Relaxed structures from a DFT study of Ta on B's site in BP (F-43m); Ta relaxed off the site

They can include metastable forms, forms that only their symmetry keeps from distorting, and reference structures, such as a clean host or a free molecule. Many lattices were held, and may come from another functional.

A supercell with the defect (31 B, 32 P and 1 Ta atoms, charge +2), relaxed in r2SCAN:
64
Lattice="0 9.0641 0 -9.0641 0 0 0 0 9.0641" pbc="T T T"
B -6.834 6.834 0.022
Ta -0.501 0.501 0.502
P -3.408 1.112 1.113
P -5.619 3.434 1.131
P -1.112 3.408 1.113
P -3.434 5.619 1.131
P -7.918 5.651 1.138
P -5.651 7.919 1.138
P -7.591 1.294 1.295
P -1.294 7.591 1.295
B -9.032 2.282 2.283
B -4.512 2.266 2.267
B -6.78 4.532 2.269
B -2.266 4.513 2.267
B -9.028 6.706 2.343
B -4.532 6.78 2.269
B -6.706 9.028 2.343
B -2.282 9.032 2.283
P -5.619 1.13 3.435
P -1.112 1.112 3.409
P -7.908 3.419 3.42
P -3.396 3.397 3.398
P -1.13 5.619 3.435
P -5.667 5.667 3.415
P -7.922 7.922 3.417
P -3.419 7.908 3.42
B -6.78 2.268 4.533
B -2.266 2.266 4.514
B -9.051 4.545 4.546
B -4.531 4.531 4.532
B -2.268 6.78 4.533
B -9.052 9.052 4.537
B -4.545 9.051 4.546
B -6.799 6.799 4.553
P -3.434 1.13 5.62
P -1.13 3.434 5.62
P -7.918 1.138 5.652
P -5.667 3.414 5.668
P -7.938 5.692 5.693
P -3.414 5.667 5.668
P -5.692 7.938 5.693
P -1.137 7.919 5.652
B -9.028 2.342 6.707
B -2.342 9.028 6.707
B -6.834 0.021 6.835
B -4.532 2.268 6.781
B -2.268 4.532 6.781
B -6.799 4.552 6.8
B -4.552 6.799 6.8
B -0.021 6.834 6.835
P -1.294 1.294 7.592
P -5.651 1.138 7.92
P -7.922 3.416 7.923
P -3.419 3.419 7.909
P -5.692 5.692 7.939
P -1.137 5.651 7.92
P -3.416 7.922 7.923
P -8.025 8.025 8.026
B -6.706 2.342 9.029
B -2.282 2.282 9.033
B -2.342 6.706 9.029
B -9.052 4.536 9.053
B -4.545 4.545 9.052
B -4.536 9.052 9.053

A supercell with the defect (107 B, 108 P and 1 Ta atoms, charge +2), relaxed in r2SCAN:
216
Lattice="0 13.5962 0 -13.5962 0 0 0 0 13.5962" pbc="T T T"
B -9.056 0.004 0.003
B -9.076 9.077 0.004
B -0.004 9.057 0.003
B -11.366 11.366 0.031
Ta -0.492 0.5 0.492
P -7.922 1.134 1.134
P -3.414 1.11 1.112
P -5.66 3.396 1.126
P -1.11 3.415 1.11
P -10.132 3.458 1.134
P -12.453 5.673 1.132
P -7.913 5.678 1.133
P -3.396 5.659 1.126
P -10.192 7.93 1.137
P -5.677 7.913 1.134
P -1.135 7.922 1.134
P -3.457 10.133 1.136
P -12.458 10.174 1.144
P -7.93 10.192 1.137
P -10.174 12.457 1.144
P -5.673 12.453 1.133
P -12.113 1.296 1.297
P -1.292 12.12 1.292
B -13.565 2.278 2.278
B -9.042 2.273 2.271
B -4.525 2.266 2.265
B -11.313 4.545 2.262
B -6.788 4.533 2.264
B -2.265 4.524 2.265
B -13.592 6.795 2.266
B -9.056 6.8 2.266
B -4.532 6.788 2.264
B -2.272 9.042 2.272
B -11.322 9.052 2.276
B -6.799 9.056 2.267
B -9.051 11.322 2.276
B -4.545 11.313 2.263
B -6.794 13.593 2.266
B -2.28 13.564 2.28
B -13.566 11.227 2.356
B -11.227 13.562 2.357
P -5.66 1.125 3.396
P -1.112 1.11 3.414
P -12.435 3.417 3.417
P -7.916 3.404 3.403
P -3.395 3.394 3.395
P -10.187 5.672 3.406
P -5.662 5.661 3.399
P -1.126 5.659 3.396
P -12.459 7.921 3.408
P -7.93 7.929 3.404
P -3.404 7.915 3.404
P -10.191 10.191 3.405
P -5.672 10.185 3.407
P -12.451 12.449 3.424
P -3.417 12.434 3.416
P -7.921 12.458 3.408
P -10.133 1.136 3.457
P -1.136 10.133 3.457
B -11.314 2.265 4.545
B -6.787 2.266 4.531
B -2.265 2.266 4.524
B -13.59 4.536 4.535
B -9.055 4.534 4.533
B -4.529 4.53 4.528
B -11.323 6.798 4.538
B -6.795 6.796 4.532
B -2.264 6.788 4.531
B -9.061 9.062 4.539
B -4.533 9.055 4.533
B -11.319 11.318 4.548
B -6.798 11.322 4.538
B -2.263 11.313 4.545
B -13.581 13.581 4.546
B -4.535 13.591 4.535
B -13.589 9.029 4.565
B -9.028 13.588 4.565
P -12.454 1.132 5.672
P -7.914 1.134 5.677
P -3.397 1.125 5.66
P -10.187 3.407 5.671
P -5.661 3.4 5.661
P -1.127 3.396 5.66
P -12.455 5.671 5.67
P -7.928 5.667 5.667
P -3.4 5.661 5.661
P -10.195 7.934 5.673
P -5.668 7.927 5.667
P -1.134 7.913 5.677
P -12.461 10.188 5.678
P -7.934 10.195 5.673
P -3.407 10.185 5.672
P -10.189 12.46 5.678
P -5.67 12.455 5.67
P -1.133 12.453 5.673
B -13.592 2.267 6.794
B -9.057 2.269 6.799
B -4.532 2.266 6.787
B -11.322 4.54 6.797
B -6.795 4.533 6.795
B -2.264 4.533 6.787
B -13.594 6.803 6.801
B -9.061 6.801 6.8
B -4.532 6.796 6.795
B -11.327 9.066 6.81
B -6.8 9.062 6.8
B -2.267 9.056 6.799
B -13.594 11.325 6.803
B -9.066 11.327 6.81
B -4.538 11.322 6.797
B -11.325 13.595 6.803
B -6.802 13.593 6.802
B -2.267 13.593 6.794
P -10.192 1.136 7.929
P -5.678 1.134 7.913
P -1.135 1.134 7.921
P -12.459 3.408 7.92
P -7.93 3.405 7.93
P -3.403 3.404 7.915
P -10.195 5.674 7.933
P -5.667 5.667 7.928
P -1.134 5.678 7.913
P -12.464 7.94 7.94
P -7.935 7.934 7.934
P -3.405 7.929 7.93
P -10.203 10.202 7.946
P -5.674 10.195 7.934
P -1.137 10.192 7.929
P -12.464 12.463 7.933
P -7.941 12.463 7.941
P -3.408 12.458 7.921
B -2.271 2.273 9.041
B -13.588 4.567 9.027
B -4.566 13.588 9.028
B -9.076 0.006 9.076
B -0.004 0.004 9.056
B -11.322 2.278 9.051
B -6.799 2.269 9.056
B -9.061 4.54 9.061
B -4.533 4.534 9.055
B -11.327 6.811 9.066
B -6.8 6.801 9.061
B -2.267 6.8 9.056
B -9.069 9.069 9.068
B -4.539 9.062 9.061
B -0.005 9.077 9.076
B -11.34 11.341 9.08
B -6.81 11.327 9.066
B -2.277 11.322 9.051
P -3.458 1.136 10.132
P -1.134 3.458 10.132
P -12.457 1.144 10.173
P -7.93 1.136 10.192
P -10.191 3.406 10.19
P -5.672 3.407 10.186
P -12.46 5.678 10.188
P -7.934 5.674 10.195
P -3.407 5.672 10.186
P -10.203 7.946 10.202
P -5.673 7.934 10.195
P -1.137 7.93 10.192
P -12.477 10.222 10.222
P -7.946 10.202 10.202
P -3.406 10.191 10.191
P -10.222 12.477 10.222
P -5.678 12.46 10.189
P -1.144 12.457 10.174
B -13.564 2.357 11.225
B -2.358 13.562 11.227
B -9.051 2.278 11.321
B -4.545 2.265 11.313
B -11.318 4.548 11.318
B -6.798 4.54 11.322
B -2.263 4.545 11.313
B -13.594 6.804 11.324
B -9.066 6.811 11.326
B -4.538 6.798 11.322
B -11.34 9.081 11.34
B -6.81 9.066 11.327
B -2.277 9.052 11.322
B -9.08 11.341 11.339
B -4.548 11.318 11.318
B -6.803 13.595 11.325
B -11.365 0.033 11.364
B -0.032 11.366 11.366
P -1.297 1.296 12.113
P -12.45 3.424 12.45
P -3.417 3.417 12.435
P -10.174 1.144 12.457
P -5.673 1.132 12.453
P -7.92 3.408 12.459
P -10.188 5.678 12.46
P -5.67 5.671 12.455
P -1.132 5.673 12.453
P -12.464 7.934 12.463
P -7.94 7.94 12.464
P -3.408 7.921 12.459
P -10.222 10.222 12.476
P -5.678 10.188 12.461
P -1.144 10.174 12.458
P -3.425 12.449 12.451
P -7.933 12.463 12.463
P -12.556 12.555 12.556
B -6.794 2.267 13.592
B -2.278 2.278 13.564
B -11.225 2.357 13.564
B -13.58 4.547 13.58
B -4.535 4.536 13.589
B -9.027 4.567 13.588
B -11.325 6.804 13.593
B -6.801 6.803 13.594
B -2.266 6.795 13.592
B -4.565 9.029 13.589
B -2.356 11.227 13.566
B -6.804 11.325 13.594
B -4.546 13.581 13.581

A supercell with the defect (31 B, 32 P and 1 Ta atoms, charge +2), relaxed in HSE06 with r2SCAN's correction to the forces for the k-mesh:
64
Lattice="0 9.0329 0 -9.0329 0 0 0 0 9.0329" pbc="T T T"
B -6.811 6.814 0.018
Ta -0.507 0.509 0.505
P -3.397 1.106 1.107
P -5.6 3.421 1.126
P -1.109 3.396 1.107
P -7.892 5.63 1.133
P -3.423 5.598 1.126
P -5.633 7.89 1.133
P -7.563 1.29 1.291
P -1.293 7.559 1.292
B -8.998 2.275 2.271
B -4.495 2.259 2.255
B -6.754 4.517 2.257
B -2.256 4.499 2.255
B -8.993 6.684 2.333
B -4.514 6.758 2.257
B -6.682 8.996 2.332
B -2.271 9 2.27
P -5.6 1.125 3.422
P -1.109 1.106 3.396
P -7.881 3.406 3.407
P -3.386 3.383 3.385
P -5.648 5.646 3.402
P -1.127 5.598 3.422
P -7.896 7.894 3.405
P -3.408 7.88 3.407
B -6.755 2.261 4.512
B -2.256 2.259 4.494
B -9.017 4.531 4.527
B -4.513 4.517 4.512
B -6.774 6.777 4.534
B -2.258 6.758 4.513
B -9.019 9.022 4.519
B -4.528 9.02 4.527
P -7.892 1.132 5.631
P -3.423 1.125 5.599
P -5.648 3.401 5.647
P -1.127 3.421 5.599
P -3.403 5.646 5.647
P -1.134 7.89 5.631
P -7.912 5.673 5.674
P -5.675 7.91 5.674
B -8.993 2.337 6.68
B -2.333 8.996 6.681
B -6.811 0.022 6.81
B -4.514 2.261 6.753
B -6.774 4.539 6.772
B -2.258 4.517 6.753
B -4.535 6.777 6.772
B -0.019 6.814 6.81
P -1.292 1.29 7.561
P -5.633 1.132 7.891
P -7.896 3.404 7.895
P -3.408 3.406 7.88
P -1.134 5.63 7.891
P -5.675 5.673 7.911
P -3.406 7.894 7.895
P -8.004 8.002 8.002
B -6.681 2.337 8.992
B -2.272 2.275 8.997
B -9.019 4.523 9.018
B -4.528 4.531 9.016
B -2.334 6.684 8.992
B -4.52 9.022 9.018

A supercell with the defect (31 B, 32 P and 1 Ta atoms, charge +2), relaxed in PBEsol with r2SCAN's correction to the forces for the k-mesh:
64
Lattice="0 9.0421 0 -9.0421 0 0 0 0 9.0421" pbc="T T T"
B -6.823 6.827 0.016
Ta -0.525 0.527 0.524
P -3.4 1.107 1.107
P -5.605 3.424 1.127
P -1.108 3.397 1.107
P -7.898 5.636 1.132
P -3.426 5.602 1.127
P -5.638 7.896 1.133
P -7.566 1.29 1.292
P -1.293 7.563 1.292
B -9.005 2.275 2.271
B -4.499 2.26 2.256
B -6.761 4.521 2.259
B -2.257 4.501 2.256
B -8.999 6.69 2.335
B -4.517 6.764 2.259
B -6.686 9.002 2.335
B -2.271 9.01 2.27
P -5.605 1.126 3.425
P -1.108 1.107 3.399
P -7.889 3.411 3.411
P -3.389 3.386 3.388
P -1.128 5.602 3.425
P -5.653 5.652 3.406
P -7.902 7.901 3.407
P -3.41 7.886 3.409
B -6.761 2.264 4.517
B -2.257 2.26 4.498
B -9.024 4.537 4.533
B -4.517 4.52 4.516
B -6.78 6.784 4.539
B -2.26 6.764 4.516
B -9.027 9.03 4.522
B -4.533 9.027 4.531
P -7.898 1.131 5.637
P -3.427 1.126 5.604
P -1.128 3.424 5.604
P -1.134 7.896 5.637
P -5.654 3.405 5.653
P -7.92 5.682 5.683
P -3.407 5.652 5.652
P -5.683 7.918 5.682
B -9 2.338 6.686
B -2.337 9.002 6.685
B -6.821 0.02 6.82
B -4.518 2.264 6.76
B -6.781 4.543 6.78
B -2.26 4.521 6.76
B -4.54 6.784 6.779
B -0.017 6.827 6.822
P -1.293 1.29 7.564
P -5.638 1.131 7.897
P -7.903 3.406 7.902
P -3.412 3.411 7.888
P -1.133 5.636 7.897
P -5.684 5.682 7.919
P -3.409 7.901 7.901
P -8.026 8.027 8.025
B -6.687 2.338 8.999
B -2.272 2.275 9.004
B -9.027 4.527 9.026
B -4.534 4.537 9.023
B -2.336 6.69 8.998
B -4.524 9.03 9.026
